Relaxed structures: MgZnAl4O8

Biaxial strain was applied to MgZnAl4O8 in the (001) plane. Positive strain is tensile. Indices refer to the conventional cell of the ordered crystal (Cm). The atoms and the rest of the lattice relaxed, so that the only stress is the imposed one.

MgZnAl4O8 (Cm), -1.5% biaxial strain in the (001) plane, relaxed in r2SCAN (VASP):
{"group": "Cm", "cell": {"a": 16.675, "b": 3.013, "c": 5.363, "beta": 95.34}, "sites": [["Al", "2a", 0.0075, 0, 0.0064], ["Al", "2a", 0.008, 0.5, 0.5034], ["Al", "2a", 0.1772, 0, 0.3933], ["Al", "2a", 0.1774, 0.5, 0.8923], ["Mg", "2a", 0.3331, 0, 0.1067], ["O", "2a", 0.0616, 0, 0.3536], ["O", "2a", 0.062, 0.5, 0.8578], ["O", "2a", 0.1747, 0.5, 0.5624], ["O", "2a", 0.177, 0, 0.0636], ["O", "2a", 0.2904, 0, 0.4236], ["O", "2a", 0.2907, 0.5, 0.9245], ["O", "2a", 0.4504, 0, 0.1511], ["O", "2a", 0.453, 0.5, 0.6513], ["Zn", "2a", 0.3368, 0.5, 0.61]]}

MgZnAl4O8 (Cm), -1.5% biaxial strain in the (001) plane, relaxed in PBE (VASP):
{"group": "Cm", "cell": {"a": 16.855, "b": 3.048, "c": 5.424, "beta": 95.35}, "sites": [["Al", "2a", 0.0077, 0, 0.0064], ["Al", "2a", 0.0082, 0.5, 0.5031], ["Al", "2a", 0.1772, 0, 0.3936], ["Al", "2a", 0.1774, 0.5, 0.8926], ["Mg", "2a", 0.3333, 0, 0.1066], ["O", "2a", 0.0616, 0, 0.3536], ["O", "2a", 0.062, 0.5, 0.8578], ["O", "2a", 0.1745, 0.5, 0.5626], ["O", "2a", 0.1768, 0, 0.0638], ["O", "2a", 0.2902, 0, 0.423], ["O", "2a", 0.2907, 0.5, 0.9252], ["O", "2a", 0.4506, 0, 0.1506], ["O", "2a", 0.4532, 0.5, 0.6507], ["Zn", "2a", 0.3368, 0.5, 0.6103]]}

MgZnAl4O8 (Cm), -0.75% biaxial strain in the (001) plane, relaxed in r2SCAN (VASP):
{"group": "Cm", "cell": {"a": 16.802, "b": 3.036, "c": 5.323, "beta": 95.66}, "sites": [["Al", "2a", 0.0076, 0, 0.0051], ["Al", "2a", 0.008, 0.5, 0.5025], ["Al", "2a", 0.1772, 0, 0.393], ["Al", "2a", 0.1775, 0.5, 0.8922], ["Mg", "2a", 0.3336, 0, 0.1084], ["O", "2a", 0.0617, 0, 0.3533], ["O", "2a", 0.0619, 0.5, 0.8564], ["O", "2a", 0.1749, 0.5, 0.5601], ["O", "2a", 0.1767, 0, 0.0611], ["O", "2a", 0.2902, 0, 0.4263], ["O", "2a", 0.2905, 0.5, 0.9279], ["O", "2a", 0.4506, 0, 0.1512], ["O", "2a", 0.4528, 0.5, 0.6511], ["Zn", "2a", 0.3368, 0.5, 0.6115]]}

MgZnAl4O8 (Cm), -0.75% biaxial strain in the (001) plane, relaxed in PBE (VASP):
{"group": "Cm", "cell": {"a": 16.983, "b": 3.071, "c": 5.383, "beta": 95.69}, "sites": [["Al", "2a", 0.0078, 0, 0.005], ["Al", "2a", 0.0081, 0.5, 0.5021], ["Al", "2a", 0.1772, 0, 0.3933], ["Al", "2a", 0.1775, 0.5, 0.8923], ["Mg", "2a", 0.3337, 0, 0.1084], ["O", "2a", 0.0616, 0, 0.3532], ["O", "2a", 0.0619, 0.5, 0.8563], ["O", "2a", 0.1746, 0.5, 0.5601], ["O", "2a", 0.1765, 0, 0.0612], ["O", "2a", 0.29, 0, 0.426], ["O", "2a", 0.2904, 0.5, 0.9286], ["O", "2a", 0.4507, 0, 0.1508], ["O", "2a", 0.453, 0.5, 0.6507], ["Zn", "2a", 0.3369, 0.5, 0.612]]}

MgZnAl4O8 (Cm), +0.75% biaxial strain in the (001) plane, relaxed in r2SCAN (VASP):
{"group": "Cm", "cell": {"a": 17.055, "b": 3.082, "c": 5.248, "beta": 96.37}, "sites": [["Al", "2a", 0.3223, 0, 0.1082], ["Al", "2a", 0.3227, 0.5, 0.6074], ["Al", "2a", 0.492, 0, 0.4997], ["Al", "2a", 0.4923, 0.5, 0.9976], ["Mg", "2a", 0.1657, 0.5, 0.8877], ["O", "2a", 0.0476, 0, 0.35], ["O", "2a", 0.0491, 0.5, 0.8495], ["O", "2a", 0.2098, 0, 0.0652], ["O", "2a", 0.2102, 0.5, 0.5674], ["O", "2a", 0.3238, 0.5, 0.9439], ["O", "2a", 0.325, 0, 0.4448], ["O", "2a", 0.4381, 0, 0.1462], ["O", "2a", 0.4383, 0.5, 0.6477], ["Zn", "2a", 0.1631, 0, 0.3847]]}

MgZnAl4O8 (Cm), +0.75% biaxial strain in the (001) plane, relaxed in PBE (VASP):
{"group": "Cm", "cell": {"a": 17.24, "b": 3.117, "c": 5.307, "beta": 96.39}, "sites": [["Al", "2a", 0.0078, 0, 0.0027], ["Al", "2a", 0.0082, 0.5, 0.5001], ["Al", "2a", 0.1773, 0, 0.3925], ["Al", "2a", 0.1777, 0.5, 0.8916], ["Mg", "2a", 0.3343, 0, 0.1122], ["O", "2a", 0.0617, 0, 0.3521], ["O", "2a", 0.0619, 0.5, 0.8538], ["O", "2a", 0.1747, 0.5, 0.5549], ["O", "2a", 0.1761, 0, 0.0558], ["O", "2a", 0.2897, 0, 0.4323], ["O", "2a", 0.2901, 0.5, 0.9352], ["O", "2a", 0.4509, 0, 0.1509], ["O", "2a", 0.4527, 0.5, 0.6504], ["Zn", "2a", 0.3371, 0.5, 0.6156]]}

MgZnAl4O8 (Cm), +1.5% biaxial strain in the (001) plane, relaxed in r2SCAN (VASP):
{"group": "Cm", "cell": {"a": 17.182, "b": 3.105, "c": 5.213, "beta": 96.69}, "sites": [["Al", "2a", 0.0078, 0, 0.0016], ["Al", "2a", 0.008, 0.5, 0.4996], ["Al", "2a", 0.1773, 0, 0.3924], ["Al", "2a", 0.1779, 0.5, 0.8917], ["Mg", "2a", 0.3345, 0, 0.1137], ["O", "2a", 0.0617, 0, 0.352], ["O", "2a", 0.0618, 0.5, 0.8531], ["O", "2a", 0.175, 0.5, 0.5527], ["O", "2a", 0.1761, 0, 0.0535], ["O", "2a", 0.2896, 0, 0.4354], ["O", "2a", 0.29, 0.5, 0.9376], ["O", "2a", 0.4509, 0, 0.1505], ["O", "2a", 0.4523, 0.5, 0.6498], ["Zn", "2a", 0.337, 0.5, 0.6164]]}

MgZnAl4O8 (Cm), +1.5% biaxial strain in the (001) plane, relaxed in PBE (VASP):
{"group": "Cm", "cell": {"a": 17.369, "b": 3.14, "c": 5.271, "beta": 96.74}, "sites": [["Al", "2a", 0.0079, 0, 0.0017], ["Al", "2a", 0.0082, 0.5, 0.4993], ["Al", "2a", 0.1773, 0, 0.3921], ["Al", "2a", 0.1778, 0.5, 0.8912], ["Mg", "2a", 0.3345, 0, 0.114], ["O", "2a", 0.0617, 0, 0.3516], ["O", "2a", 0.0618, 0.5, 0.8527], ["O", "2a", 0.1748, 0.5, 0.5523], ["O", "2a", 0.176, 0, 0.0532], ["O", "2a", 0.2896, 0, 0.4354], ["O", "2a", 0.2899, 0.5, 0.9385], ["O", "2a", 0.4509, 0, 0.1507], ["O", "2a", 0.4525, 0.5, 0.65], ["Zn", "2a", 0.3371, 0.5, 0.6174]]}

MgZnAl4O8 (Cm), +1.5% biaxial strain in the (001) plane, other dimensions held, relaxed in r2SCAN (VASP):
{"group": "Cm", "cell": {"a": 17.182, "b": 3.105, "c": 5.286, "beta": 96.11}, "sites": [["Al", "2a", 0.0078, 0, 0.0034], ["Al", "2a", 0.0079, 0.5, 0.5013], ["Al", "2a", 0.1773, 0, 0.3923], ["Al", "2a", 0.1778, 0.5, 0.8915], ["Mg", "2a", 0.3342, 0, 0.1108], ["O", "2a", 0.0617, 0, 0.3527], ["O", "2a", 0.0618, 0.5, 0.8539], ["O", "2a", 0.1752, 0.5, 0.555], ["O", "2a", 0.1763, 0, 0.0558], ["O", "2a", 0.2898, 0, 0.4316], ["O", "2a", 0.2902, 0.5, 0.9339], ["O", "2a", 0.4511, 0, 0.1524], ["O", "2a", 0.4524, 0.5, 0.6519], ["Zn", "2a", 0.3365, 0.5, 0.6136]]}

MgZnAl4O8 (Cm), +1.5% biaxial strain in the (001) plane, other dimensions held, relaxed in PBE (VASP):
{"group": "Cm", "cell": {"a": 17.368, "b": 3.14, "c": 5.345, "beta": 96.13}, "sites": [["Al", "2a", 0.0079, 0, 0.0037], ["Al", "2a", 0.0081, 0.5, 0.5011], ["Al", "2a", 0.1772, 0, 0.3921], ["Al", "2a", 0.1777, 0.5, 0.8912], ["Mg", "2a", 0.3341, 0, 0.1107], ["O", "2a", 0.0617, 0, 0.3525], ["O", "2a", 0.0618, 0.5, 0.854], ["O", "2a", 0.1749, 0.5, 0.5546], ["O", "2a", 0.1762, 0, 0.0555], ["O", "2a", 0.2897, 0, 0.4313], ["O", "2a", 0.29, 0.5, 0.9343], ["O", "2a", 0.4511, 0, 0.1529], ["O", "2a", 0.4527, 0.5, 0.6523], ["Zn", "2a", 0.3368, 0.5, 0.6139]]}
